Relaxed structures: AgAlS2

In AgAlS2, a fraction x of the Ag atoms was replaced by Au. Every composition used one cell of 8 atoms with 2 of these sites, and the atoms and the lattice relaxed.

AgAlS2 (I-42d), relaxed in N12 (VASP):
{"group": "I-42d", "cell": {"a": 5.652, "c": 10.315}, "sites": [["Ag", "4a", 0, 0, 0], ["Al", "4b", 0, 0, 0.5], ["S", "8d", 0.2046, 0.75, 0.625]]}

AgAuAl2S4 (I-4), unstable to distortion according to a learned potential, relaxed in PBEsol (our DFT code):
{"group": "I-4", "cell": {"a": 5.585, "c": 10.533}, "sites": [["Ag", "2a", 0, 0, 0], ["Al", "2b", 0, 0, 0.5], ["Al", "2d", 0, 0.5, 0.75], ["Au", "2c", 0, 0.5, 0.25], ["S", "8g", 0.2153, 0.7512, 0.6257]]}

AgAuAl2S4 (I-4), unstable to distortion according to a learned potential, relaxed in r2SCAN (our DFT code):
{"group": "I-4", "cell": {"a": 5.672, "c": 10.452}, "sites": [["Ag", "2a", 0, 0, 0], ["Al", "2b", 0, 0, 0.5], ["Al", "2d", 0, 0.5, 0.75], ["Au", "2c", 0, 0.5, 0.25], ["S", "8g", 0.2079, 0.7517, 0.626]]}

AgAuAl2S4 (I-4), unstable to distortion according to a learned potential, relaxed in N12 (VASP):
{"group": "I-4", "cell": {"a": 5.607, "c": 10.4}, "sites": [["Ag", "2a", 0, 0, 0], ["Al", "2b", 0, 0, 0.5], ["Al", "2d", 0, 0.5, 0.75], ["Au", "2c", 0, 0.5, 0.25], ["S", "8g", 0.2071, 0.7513, 0.6258]]}

AgAuAl2S4 (I-4), unstable to distortion according to a learned potential, relaxed in PBEsol+D3 (SIESTA):
{"group": "I-4", "cell": {"a": 5.574, "c": 10.437}, "sites": [["Ag", "2a", 0, 0, 0], ["Al", "2b", 0, 0, 0.5], ["Al", "2d", 0, 0.5, 0.75], ["Au", "2c", 0, 0.5, 0.25], ["S", "8g", 0.2159, 0.7505, 0.6253]]}

AuAlS2 (I-42d), unstable to distortion according to a learned potential, relaxed in N12 (VASP):
{"group": "I-42d", "cell": {"a": 5.567, "c": 10.479}, "sites": [["Al", "4b", 0, 0, 0.5], ["Au", "4a", 0, 0, 0], ["S", "8d", 0.2096, 0.75, 0.625]]}

AuAlS2 (I-42d), unstable to distortion according to a learned potential, relaxed in PBEsol+D3 (SIESTA):
{"group": "I-42d", "cell": {"a": 5.538, "c": 10.507}, "sites": [["Al", "4b", 0, 0, 0.5], ["Au", "4a", 0, 0, 0], ["S", "8d", 0.2177, 0.75, 0.625]]}
